Relaxed structures: MnBi

Films of MnBi with (11-20) faces were cut to different thicknesses. Each has the bulk's composition, and bare surfaces. The in-plane lattice was held at the bulk's, and all atoms relaxed.

MnBi (P63/mmc), spin-polarized, relaxed in LDA (Quantum ESPRESSO):
{"group": "P6_3/mmc", "cell": {"a": 4.157, "c": 5.544}, "sites": [["Bi", "2d", "1/3", "2/3", 0.75], ["Mn", "2a", 0, 0, 0]]}

The (11-20) surface of MnBi (P63/mmc), 4.1 Å film, spin-polarized, relaxed in LDA (Quantum ESPRESSO):
8
Lattice="5.5445 0 0 0 7.2 0 0 0 15.069" pbc="T T F"
Bi 1.386 1.8 6.146
Bi 4.158 5.4 6.146
Mn 0 0 7.534
Mn 2.772 0 7.534
Mn 0 3.6 7.535
Mn 2.772 3.6 7.535
Bi 4.158 1.8 8.923
Bi 1.386 5.4 8.923

The (11-20) surface of MnBi (P63/mmc), 6.2 Å film, spin-polarized, relaxed in LDA (Quantum ESPRESSO):
12
Lattice="5.5445 0 0 0 7.2 0 0 0 17.1379" pbc="T T F"
Bi 1.386 1.203 6.485
Bi 4.158 5.997 6.485
Mn 0 3.6 6.571
Mn 2.772 3.6 6.571
Mn 0 0 8.569
Mn 2.772 0 8.569
Bi 4.158 2.336 8.569
Bi 1.386 4.864 8.569
Mn 0 3.6 10.567
Mn 2.772 3.6 10.567
Bi 1.386 1.203 10.653
Bi 4.158 5.997 10.653

The (11-20) surface of MnBi (P63/mmc), 8.3 Å film, spin-polarized, relaxed in LDA (Quantum ESPRESSO):
16
Lattice="5.5445 0 0 0 7.2 0 0 0 19.2069" pbc="T T F"
Bi 1.386 1.271 6.418
Bi 4.158 5.929 6.418
Mn 0 3.6 6.715
Mn 2.772 3.6 6.715
Mn 0 0 8.397
Mn 2.772 0 8.397
Bi 4.158 2.363 8.705
Bi 1.386 4.837 8.705
Bi 1.386 1.237 10.502
Bi 4.158 5.963 10.502
Mn 0 3.6 10.81
Mn 2.772 3.6 10.81
Mn 0 0 12.491
Mn 2.772 0 12.491
Bi 4.158 2.329 12.789
Bi 1.386 4.871 12.789
